Trigonal TaNb3CP3 from first principles

This crystal was derived from TaNb3CN3 (R3m; itself made from NbN by substitution) by replacing N by P.

Structure relaxed by PBE in the program VASP. Relaxed separately: the machine-learned potential MACE-MPA-0.

Computing times, on virtual CPUs of a shared server
Method | k-points | One run
PBE (VASP) | 11×11×11 | 3.1 min on 8 CPUs
MS2 (VASP) | 11×11×11 | 6.8 min on 16 CPUs
MACE-MPA-0 | n/a | under 1 s on 1 CPU
One run is the wall time to compute the 8-atom cell from scratch, at fixed geometry with those k-points, plus any analysis of its bands, orbitals and charges, which differs between methods.

A machine-learned potential finds that this structure, once disturbed, distorts and gains at least 60 meV per atom. The density of states is a broadened average over interpolated bands, and can be 20% or more from the value at the Fermi level itself. The formation energy's elemental references include diamond-cubic C and orthorhombic P.

data_TaNb3CP3
_symmetry_space_group_name_H-M 'R3m'
_symmetry_Int_Tables_number 160
_cell_length_a 3.358
_cell_length_b 3.358
_cell_length_c 36.966
_cell_angle_alpha 90
_cell_angle_beta 90
_cell_angle_gamma 120
loop_
_atom_site_label
_atom_site_fract_x
_atom_site_fract_y
_atom_site_fract_z
C1 0 0 0.9995
P1 0 0 0.7453
P2 0 0 0.5
P3 0 0 0.2553
Nb1 0 0 0.3635
Nb2 0 0 0.1238
Nb3 0 0 0.8759
Ta1 0 0 0.6367

At 0 K, MACE-MPA-0 finds it unstable, with imaginary vibration in a supercell of 32 atoms (down to 46i cm⁻¹).

Method | Formation energy (eV/atom) | Volume per atom (Å³) | Bulk modulus (GPa) | Density of states at E_F (states/eV per atom)
PBE | −0.603 | 15.04 | n/a | 0.55
MACE-MPA-0 | −0.595 | 14.94 | 160 | n/a

It has no band gap in PBE, and the states at the Fermi level are mainly Nb d.